Relaxed structures: NaLiSn2Cl6

In NaLiSn2Cl6, every Cl atom was replaced by F, Br or I. Each began in the structure of NaLiSn2Cl6, and the atoms and the lattice relaxed within its symmetry.

NaLiSn2Cl6 (R3), relaxed in r2SCAN (our DFT code):
{"group": "R3", "cell": {"a": 7.176, "c": 18.866}, "sites": [["Cl", "9b", 0.0145, 0.43, 0.771], ["Cl", "9b", 0.0301, 0.6001, 0.2648], ["Li", "3a", 0, 0, 0.5006], ["Na", "3a", 0, 0, 0.002], ["Sn", "3a", 0, 0, 0.1897], ["Sn", "3a", 0, 0, 0.686]]}

NaLiSn2Cl6 (R3), relaxed in MS0 (VASP):
{"group": "R3", "cell": {"a": 7.1, "c": 18.865}, "sites": [["Cl", "9b", 0.0116, 0.4164, 0.7707], ["Cl", "9b", 0.0294, 0.6131, 0.2652], ["Li", "3a", 0, 0, 0.4974], ["Na", "3a", 0, 0, 0.0025], ["Sn", "3a", 0, 0, 0.1909], ["Sn", "3a", 0, 0, 0.6873]]}

NaLiSn2Cl6 (R3), relaxed in HSE06 (our DFT code):
{"group": "R3", "cell": {"a": 7.218, "c": 19.385}, "sites": [["Cl", "9b", 0.0155, 0.4316, 0.7724], ["Cl", "9b", 0.0312, 0.6018, 0.2655], ["Li", "3a", 0, 0, 0.4994], ["Na", "3a", 0, 0, 0.0024], ["Sn", "3a", 0, 0, 0.1875], ["Sn", "3a", 0, 0, 0.6825]]}

NaLiSn2Cl6 (R3), relaxed in HISS+SOC (our DFT code):
{"group": "R3", "cell": {"a": 7.192, "c": 19.229}, "sites": [["Cl", "9b", 0.0166, 0.4367, 0.7726], ["Cl", "9b", 0.0316, 0.5963, 0.2652], ["Li", "3a", 0, 0, 0.4997], ["Na", "3a", 0, 0, 0.0022], ["Sn", "3a", 0, 0, 0.1878], ["Sn", "3a", 0, 0, 0.6825]]}

NaLiSn2F6 (R3), relaxed in MS0 (VASP):
{"group": "R3", "cell": {"a": 5.943, "c": 14.998}, "sites": [["F", "9b", 0.1611, 0.786, 0.0697], ["F", "9b", 0.1617, 0.356, 0.5601], ["Li", "3a", 0, 0, 0.5098], ["Na", "3a", 0, 0, 0.0083], ["Sn", "3a", 0, 0, 0.3062], ["Sn", "3a", 0, 0, 0.8006]]}

NaLiSn2Br6 (R3), relaxed in MS0 (VASP):
{"group": "R3", "cell": {"a": 7.414, "c": 19.903}, "sites": [["Br", "9b", 0.0529, 0.3412, 0.5641], ["Br", "9b", 0.0559, 0.6931, 0.0678], ["Li", "3a", 0, 0, 0.4998], ["Na", "3a", 0, 0, 0.9983], ["Sn", "3a", 0, 0, 0.3102], ["Sn", "3a", 0, 0, 0.8101]]}

NaLiSn2Br6 (R3), relaxed in HISS+SOC (our DFT code):
{"group": "R3", "cell": {"a": 7.52, "c": 20.269}, "sites": [["Br", "9b", 0.0134, 0.4084, 0.7715], ["Br", "9b", 0.0303, 0.6209, 0.2657], ["Li", "3a", 0, 0, 0.5021], ["Na", "3a", 0, 0, 0.0033], ["Sn", "3a", 0, 0, 0.1858], ["Sn", "3a", 0, 0, 0.6829]]}

NaLiSn2I6 (R3), relaxed in r2SCAN (our DFT code):
{"group": "R3", "cell": {"a": 7.891, "c": 21.723}, "sites": [["I", "9b", 0.029, 0.338, 0.5649], ["I", "9b", 0.0345, 0.6765, 0.0683], ["Li", "3a", 0, 0, 0.4935], ["Na", "3a", 0, 0, 0.9942], ["Sn", "3a", 0, 0, 0.3129], ["Sn", "3a", 0, 0, 0.8142]]}

NaLiSn2I6 (R3), relaxed in MS0 (VASP):
{"group": "R3", "cell": {"a": 7.859, "c": 21.637}, "sites": [["I", "9b", 0.0024, 0.6971, 0.5982], ["I", "9b", 0.0045, 0.3577, 0.7682], ["Li", "3a", 0, 0, 0.5056], ["Na", "3a", 0, 0, 0.0032], ["Sn", "3a", 0, 0, 0.1877], ["Sn", "3a", 0, 0, 0.6902]]}

NaLiSn2I6 (R3), relaxed in HSE06 (our DFT code):
{"group": "R3", "cell": {"a": 7.955, "c": 21.775}, "sites": [["I", "9b", 0.0075, 0.3703, 0.7694], ["I", "9b", 0.0129, 0.7083, 0.599], ["Li", "3a", 0, 0, 0.5066], ["Na", "3a", 0, 0, 0.0047], ["Sn", "3a", 0, 0, 0.1841], ["Sn", "3a", 0, 0, 0.6853]]}

NaLiSn2I6 (R3), relaxed in HISS+SOC (our DFT code):
{"group": "R3", "cell": {"a": 7.955, "c": 21.826}, "sites": [["I", "9b", 0.008, 0.3758, 0.7703], ["I", "9b", 0.0178, 0.7122, 0.5995], ["Li", "3a", 0, 0, 0.5052], ["Na", "3a", 0, 0, 0.0051], ["Sn", "3a", 0, 0, 0.183], ["Sn", "3a", 0, 0, 0.683]]}

NaLiSn2Br6 (R3), held on the lattice of NaLiSn2Cl6, relaxed in PBEsol (our DFT code):
{"group": "R3", "cell": {"a": 7.037, "c": 18.287}, "sites": [["Br", "9b", 0.0082, 0.3901, 0.2362], ["Br", "9b", 0.058, 0.7035, 0.0729], ["Li", "3a", 0, 0, 0.4928], ["Na", "3a", 0, 0, 0.9956], ["Sn", "3a", 0, 0, 0.2972], ["Sn", "3a", 0, 0, 0.8014]]}

NaLiSn2Br6 (R3), held on the lattice of NaLiSn2Cl6, relaxed in r2SCAN (our DFT code):
{"group": "R3", "cell": {"a": 7.175, "c": 18.873}, "sites": [["Br", "9b", 0.0219, 0.6301, 0.2619], ["Br", "9b", 0.0525, 0.3348, 0.0988], ["Li", "3a", 0, 0, 0.5053], ["Na", "3a", 0, 0, 0.0041], ["Sn", "3a", 0, 0, 0.1962], ["Sn", "3a", 0, 0, 0.6981]]}

NaLiSn2Br6 (R3), held on the lattice of NaLiSn2Cl6, relaxed in MS0 (VASP):
{"group": "R3", "cell": {"a": 7.1, "c": 18.859}, "sites": [["Br", "9b", 0.019, 0.6305, 0.2611], ["Br", "9b", 0.0513, 0.3387, 0.0984], ["Li", "3a", 0, 0, 0.5059], ["Na", "3a", 0, 0, 0.0059], ["Sn", "3a", 0, 0, 0.1968], ["Sn", "3a", 0, 0, 0.6988]]}

NaLiSn2Br6 (R3), held on the lattice of NaLiSn2Cl6, relaxed in HSE06 (our DFT code):
{"group": "R3", "cell": {"a": 7.218, "c": 19.399}, "sites": [["Br", "9b", 0.0489, 0.3346, 0.5662], ["Br", "9b", 0.0564, 0.6982, 0.0705], ["Li", "3a", 0, 0, 0.495], ["Na", "3a", 0, 0, 0.9961], ["Sn", "3a", 0, 0, 0.3059], ["Sn", "3a", 0, 0, 0.8072]]}

NaLiSn2Br6 (R3), held on the lattice of NaLiSn2Cl6, relaxed in HISS+SOC (our DFT code):
{"group": "R3", "cell": {"a": 7.192, "c": 19.238}, "sites": [["Br", "9b", 0.0021, 0.3871, 0.7674], ["Br", "9b", 0.0246, 0.6305, 0.2631], ["Li", "3a", 0, 0, 0.5044], ["Na", "3a", 0, 0, 0.0039], ["Sn", "3a", 0, 0, 0.1927], ["Sn", "3a", 0, 0, 0.6934]]}
